Trigonal Hf2Sn3S10 from first principles

The starting structure is that of SnS2 (P-3m1), with 2/5 of the Sn replaced by Hf in one ordered arrangement.

The geometry is from r2SCAN+D3(BJ) (our DFT code, 500 eV cutoff) under symmetry constraints. Single-point runs followed with the hybrid HSE06+D3(BJ) (VASP). Values from rVV10 (our DFT code) follow a separate relaxation.

Computing times, on virtual CPUs of a shared Intel Xeon server
Method | k-points | One run
r2SCAN+D3(BJ) (our DFT code) | 7×7×1 | 81 s on 1 CPU
rVV10 (our DFT code) | 7×7×1 | 46 s on 1 CPU
r2SCAN (our DFT code) | 7×7×1 | 52 s on 1 CPU
HSE06+D3(BJ) (VASP) | 4×4×1 | not given
DD-r2SCANH+SOC (our DFT code) | 4×4×1 | 4.1 min on 6 CPUs
One run is the wall time to compute the 15-atom cell from scratch, at fixed geometry with those k-points, plus any analysis of its bands, orbitals and charges, which differs between methods. One run of DD-r2SCANH+SOC (our DFT code) leaves out the run for its permittivity.

The formation energy's elemental references include the S8 molecule.

Property | Method and value
Band gap (eV) | r2SCAN+D3(BJ) gives 1.43, HSE06+D3(BJ) gives 1.96, rVV10 gives 0.92
Formation energy (eV/atom) | r2SCAN+D3(BJ) gives −1.116, rVV10 gives −0.975
Volume per atom (Å³) | r2SCAN+D3(BJ) gives 22.75, rVV10 gives 23.28
Bulk modulus (GPa) | rVV10 gives 38
Harmonic-mean electron mass (m_e) | r2SCAN+D3(BJ) gives 0.543, rVV10 gives 0.514
Harmonic-mean hole mass (m_e) | r2SCAN+D3(BJ) gives 1.03, rVV10 gives 0.76

In r2SCAN+D3(BJ) the gap is indirect; the valence edge is mainly S p; the conduction edge is mainly Hf d, S p and Sn s.

At 0 K, r2SCAN+D3(BJ) finds no imaginary vibration at the zone centre.

The crystal is trigonal, P-3m1 (No. 164), with a = 3.647 Å, c = 29.617 Å. Its sites are S 2d (2/3, 1/3, 0.1515), 2d (1/3, 2/3, 0.0495), 2d (1/3, 2/3, 0.2479), 2d (2/3, 1/3, 0.3499), 2d (1/3, 2/3, 0.4488); Sn 1a (0, 0, 0), 2c (0, 0, 0.3994); Hf 2c (0, 0, 0.1997). Hf has 6 S at 2.54 Å; Sn has 6 S at 2.57 Å.